Relaxed structures: SrLaPd6Au4

In SrLaPd6Au4, every Sr atom was replaced by Ca, Ba or Eu. Each began in the structure of SrLaPd6Au4, and the atoms and the lattice relaxed within its symmetry.

SrLaPd6Au4 (Immm), relaxed in PBEsol (our DFT code):
{"group": "Immm", "cell": {"a": 5.45, "b": 8.874, "c": 9.436}, "sites": [["Au", "4i", 0, 0, 0.3323], ["Au", "4j", 0, 0.5, 0.3339], ["La", "2a", 0, 0, 0], ["Pd", "4h", 0, 0.2503, 0.5], ["Pd", "8k", 0.25, 0.25, 0.25], ["Sr", "2d", 0, 0.5, 0]]}

SrLaPd6Au4 (Immm), relaxed in HISS (our DFT code):
{"group": "Immm", "cell": {"a": 5.535, "b": 8.91, "c": 9.592}, "sites": [["Au", "4i", 0, 0, 0.3323], ["Au", "4j", 0, 0.5, 0.3337], ["La", "2a", 0, 0, 0], ["Pd", "4h", 0, 0.2508, 0.5], ["Pd", "8k", 0.25, 0.25, 0.25], ["Sr", "2d", 0, 0.5, 0]]}

SrLaPd6Au4 (Immm), relaxed in WC (SIESTA):
{"group": "Immm", "cell": {"a": 5.465, "b": 8.875, "c": 9.459}, "sites": [["Au", "4i", 0, 0, 0.3323], ["Au", "4j", 0, 0.5, 0.3339], ["La", "2a", 0, 0, 0], ["Pd", "4h", 0, 0.2502, 0.5], ["Pd", "8k", 0.25, 0.25, 0.25], ["Sr", "2d", 0, 0.5, 0]]}

CaLaPd6Au4 (Immm), relaxed in r2SCAN (our DFT code):
{"group": "Immm", "cell": {"a": 5.452, "b": 8.963, "c": 9.444}, "sites": [["Au", "4i", 0, 0, 0.339], ["Au", "4j", 0, 0.5, 0.3269], ["Ca", "2d", 0, 0.5, 0], ["La", "2a", 0, 0, 0], ["Pd", "4h", 0, 0.2547, 0.5], ["Pd", "8k", 0.25, 0.25, 0.25]]}

CaLaPd6Au4 (Immm), relaxed in HSE06 (our DFT code):
{"group": "Immm", "cell": {"a": 5.475, "b": 8.948, "c": 9.488}, "sites": [["Au", "4i", 0, 0, 0.3383], ["Au", "4j", 0, 0.5, 0.3275], ["Ca", "2d", 0, 0.5, 0], ["La", "2a", 0, 0, 0], ["Pd", "4h", 0, 0.2547, 0.5], ["Pd", "8k", 0.25, 0.25, 0.25]]}

CaLaPd6Au4 (Immm), relaxed in HISS (our DFT code):
{"group": "Immm", "cell": {"a": 5.481, "b": 8.937, "c": 9.501}, "sites": [["Au", "4i", 0, 0, 0.3385], ["Au", "4j", 0, 0.5, 0.3272], ["Ca", "2d", 0, 0.5, 0], ["La", "2a", 0, 0, 0], ["Pd", "4h", 0, 0.2551, 0.5], ["Pd", "8k", 0.25, 0.25, 0.25]]}

BaLaPd6Au4 (Immm), relaxed in r2SCAN (our DFT code):
{"group": "Immm", "cell": {"a": 5.576, "b": 8.899, "c": 9.659}, "sites": [["Au", "4i", 0, 0, 0.3256], ["Au", "4j", 0, 0.5, 0.3392], ["Ba", "2d", 0, 0.5, 0], ["La", "2a", 0, 0, 0], ["Pd", "4h", 0, 0.2473, 0.5], ["Pd", "8k", 0.25, 0.25, 0.25]]}

BaLaPd6Au4 (Immm), relaxed in HSE06 (our DFT code):
{"group": "Immm", "cell": {"a": 5.591, "b": 8.894, "c": 9.689}, "sites": [["Au", "4i", 0, 0, 0.3255], ["Au", "4j", 0, 0.5, 0.3392], ["Ba", "2d", 0, 0.5, 0], ["La", "2a", 0, 0, 0], ["Pd", "4h", 0, 0.2474, 0.5], ["Pd", "8k", 0.25, 0.25, 0.25]]}

BaLaPd6Au4 (Immm), relaxed in HISS (our DFT code):
{"group": "Immm", "cell": {"a": 5.595, "b": 8.889, "c": 9.698}, "sites": [["Au", "4i", 0, 0, 0.3254], ["Au", "4j", 0, 0.5, 0.3393], ["Ba", "2d", 0, 0.5, 0], ["La", "2a", 0, 0, 0], ["Pd", "4h", 0, 0.2473, 0.5], ["Pd", "8k", 0.25, 0.25, 0.25]]}

BaLaPd6Au4 (Immm), relaxed in WC (SIESTA):
{"group": "Immm", "cell": {"a": 5.522, "b": 8.842, "c": 9.564}, "sites": [["Au", "4i", 0, 0, 0.3262], ["Au", "4j", 0, 0.5, 0.3389], ["Ba", "2d", 0, 0.5, 0], ["La", "2a", 0, 0, 0], ["Pd", "4h", 0, 0.2472, 0.5], ["Pd", "8k", 0.25, 0.25, 0.25]]}

LaEuPd6Au4 (Immm), spin-polarized, relaxed in r2SCAN (our DFT code):
{"group": "Immm", "cell": {"a": 5.487, "b": 8.937, "c": 9.501}, "sites": [["Au", "4i", 0, 0, 0.3349], ["Au", "4j", 0, 0.5, 0.3316], ["Eu", "2d", 0, 0.5, 0], ["La", "2a", 0, 0, 0], ["Pd", "4h", 0, 0.2516, 0.5], ["Pd", "8k", 0.25, 0.25, 0.25]]}

LaEuPd6Au4 (Immm), spin-polarized, relaxed in HSE06 (our DFT code):
{"group": "Immm", "cell": {"a": 5.523, "b": 8.916, "c": 9.568}, "sites": [["Au", "4i", 0, 0, 0.3329], ["Au", "4j", 0, 0.5, 0.3332], ["Eu", "2d", 0, 0.5, 0], ["La", "2a", 0, 0, 0], ["Pd", "4h", 0, 0.251, 0.5], ["Pd", "8k", 0.25, 0.25, 0.25]]}

LaEuPd6Au4 (Immm), spin-polarized, relaxed in HISS (our DFT code):
{"group": "Immm", "cell": {"a": 5.527, "b": 8.91, "c": 9.579}, "sites": [["Au", "4i", 0, 0, 0.3331], ["Au", "4j", 0, 0.5, 0.333], ["Eu", "2d", 0, 0.5, 0], ["La", "2a", 0, 0, 0], ["Pd", "4h", 0, 0.2512, 0.5], ["Pd", "8k", 0.25, 0.25, 0.25]]}
